Relaxed structures: Zr2TiAl

In Zr2TiAl, one Zr atom in 16 was replaced by Sc, Y or Ta. All runs used one cell of 32 atoms, in which the atoms and the lattice relaxed.

Zr2TiAl (Fm-3m), spin-polarized, relaxed in r2SCAN:
{"group": "Fm-3m", "cell": {"a": 6.857}, "sites": [["Al", "4b", 0, 0, 0.5], ["Ti", "4a", 0, 0, 0], ["Zr", "8c", 0.25, 0.25, 0.25]]}

Zr2TiAl (Fm-3m), spin-polarized, relaxed in HSE06:
{"group": "Fm-3m", "cell": {"a": 6.845}, "sites": [["Al", "4b", 0, 0, 0.5], ["Ti", "4a", 0, 0, 0], ["Zr", "8c", 0.25, 0.25, 0.25]]}

Sc substituting for Zr in Zr2TiAl (Fm-3m), 1 in 16, spin-polarized, relaxed in r2SCAN:
{"group": "F-43m", "cell": {"a": 13.718}, "sites": [["Al", "16e", 0.1251, 0.1251, 0.3749], ["Al", "16e", 0.1253, 0.1253, 0.8747], ["Sc", "4a", 0, 0, 0], ["Ti", "16e", 0.1249, 0.1249, 0.6249], ["Ti", "16e", 0.1261, 0.1261, 0.1261], ["Zr", "4b", 0, 0, 0.5], ["Zr", "4c", 0.25, 0.25, 0.25], ["Zr", "4d", 0.25, 0.25, 0.75], ["Zr", "24f", 0, 0, 0.2499], ["Zr", "24g", 0, 0.25, 0.25]]}

Sc substituting for Zr in Zr2TiAl (Fm-3m), 1 in 16, spin-polarized, relaxed in PBEsol:
{"group": "F-43m", "cell": {"a": 13.501}, "sites": [["Al", "16e", 0.1248, 0.1248, 0.8752], ["Al", "16e", 0.1253, 0.1253, 0.3747], ["Sc", "4a", 0, 0, 0], ["Ti", "16e", 0.1247, 0.1247, 0.6247], ["Ti", "16e", 0.1265, 0.1265, 0.1265], ["Zr", "4b", 0, 0, 0.5], ["Zr", "4c", 0.25, 0.25, 0.25], ["Zr", "4d", 0.25, 0.25, 0.75], ["Zr", "24f", 0, 0, 0.2503], ["Zr", "24g", 0.0004, 0.25, 0.75]]}

Sc substituting for Zr in Zr2TiAl (Fm-3m), 1 in 16, spin-polarized, relaxed in HSE06:
{"group": "F-43m", "cell": {"a": 13.695}, "sites": [["Al", "16e", 0.1248, 0.1248, 0.3752], ["Al", "16e", 0.1256, 0.1256, 0.8744], ["Sc", "4a", 0, 0, 0], ["Ti", "16e", 0.125, 0.125, 0.625], ["Ti", "16e", 0.1262, 0.1262, 0.1262], ["Zr", "4b", 0, 0, 0.5], ["Zr", "4c", 0.25, 0.25, 0.25], ["Zr", "4d", 0.25, 0.25, 0.75], ["Zr", "24f", 0, 0, 0.2494], ["Zr", "24g", 0.0001, 0.25, 0.25]]}

Y substituting for Zr in Zr2TiAl (Fm-3m), 1 in 16, spin-polarized, relaxed in r2SCAN:
{"group": "F-43m", "cell": {"a": 13.769}, "sites": [["Al", "16e", 0.1255, 0.1255, 0.3745], ["Al", "16e", 0.1277, 0.1277, 0.8723], ["Ti", "16e", 0.1252, 0.1252, 0.6252], ["Ti", "16e", 0.1286, 0.1286, 0.1286], ["Y", "4a", 0, 0, 0], ["Zr", "4b", 0, 0, 0.5], ["Zr", "4c", 0.25, 0.25, 0.25], ["Zr", "4d", 0.25, 0.25, 0.75], ["Zr", "24f", 0, 0, 0.2515], ["Zr", "24g", 0.0001, 0.25, 0.75]]}

Y substituting for Zr in Zr2TiAl (Fm-3m), 1 in 16, spin-polarized, relaxed in PBEsol:
{"group": "F-43m", "cell": {"a": 13.549}, "sites": [["Al", "16e", 0.1253, 0.1253, 0.3747], ["Al", "16e", 0.1278, 0.1278, 0.8722], ["Ti", "16e", 0.125, 0.125, 0.625], ["Ti", "16e", 0.1287, 0.1287, 0.1287], ["Y", "4a", 0, 0, 0], ["Zr", "4b", 0, 0, 0.5], ["Zr", "4c", 0.25, 0.25, 0.25], ["Zr", "4d", 0.25, 0.25, 0.75], ["Zr", "24f", 0, 0, 0.2512], ["Zr", "24g", 0.0003, 0.25, 0.25]]}

Y substituting for Zr in Zr2TiAl (Fm-3m), 1 in 16, spin-polarized, relaxed in HSE06:
{"group": "F-43m", "cell": {"a": 13.745}, "sites": [["Al", "16e", 0.1254, 0.1254, 0.3746], ["Al", "16e", 0.1277, 0.1277, 0.8723], ["Ti", "16e", 0.1252, 0.1252, 0.6252], ["Ti", "16e", 0.1283, 0.1283, 0.1283], ["Y", "4a", 0, 0, 0], ["Zr", "4b", 0, 0, 0.5], ["Zr", "4c", 0.25, 0.25, 0.25], ["Zr", "4d", 0.25, 0.25, 0.75], ["Zr", "24f", 0, 0, 0.2513], ["Zr", "24g", 0.0001, 0.25, 0.75]]}

Ta substituting for Zr in Zr2TiAl (Fm-3m), 1 in 16, spin-polarized, relaxed in r2SCAN:
{"group": "F-43m", "cell": {"a": 13.661}, "sites": [["Al", "16e", 0.1225, 0.1225, 0.8775], ["Al", "16e", 0.1244, 0.1244, 0.3756], ["Ta", "4a", 0, 0, 0], ["Ti", "16e", 0.1214, 0.1214, 0.1214], ["Ti", "16e", 0.1248, 0.1248, 0.6248], ["Zr", "4b", 0, 0, 0.5], ["Zr", "4c", 0.25, 0.25, 0.25], ["Zr", "4d", 0.25, 0.25, 0.75], ["Zr", "24f", 0, 0, 0.2484], ["Zr", "24g", 0.0004, 0.25, 0.25]]}

Ta substituting for Zr in Zr2TiAl (Fm-3m), 1 in 16, spin-polarized, relaxed in PBEsol:
{"group": "F-43m", "cell": {"a": 13.457}, "sites": [["Al", "16e", 0.1222, 0.1222, 0.8778], ["Al", "16e", 0.1249, 0.1249, 0.3751], ["Ta", "4a", 0, 0, 0], ["Ti", "16e", 0.1217, 0.1217, 0.1217], ["Ti", "16e", 0.1249, 0.1249, 0.6249], ["Zr", "4b", 0, 0, 0.5], ["Zr", "4c", 0.25, 0.25, 0.25], ["Zr", "4d", 0.25, 0.25, 0.75], ["Zr", "24f", 0, 0, 0.2493], ["Zr", "24g", 0.0004, 0.25, 0.75]]}

Ta substituting for Zr in Zr2TiAl (Fm-3m), 1 in 16, spin-polarized, relaxed in HSE06:
{"group": "F-43m", "cell": {"a": 13.642}, "sites": [["Al", "16e", 0.123, 0.123, 0.877], ["Al", "16e", 0.1243, 0.1243, 0.3757], ["Ta", "4a", 0, 0, 0], ["Ti", "16e", 0.1218, 0.1218, 0.1218], ["Ti", "16e", 0.1249, 0.1249, 0.6249], ["Zr", "4b", 0, 0, 0.5], ["Zr", "4c", 0.25, 0.25, 0.25], ["Zr", "4d", 0.25, 0.25, 0.75], ["Zr", "24f", 0, 0, 0.2477], ["Zr", "24g", 0.0005, 0.25, 0.25]]}
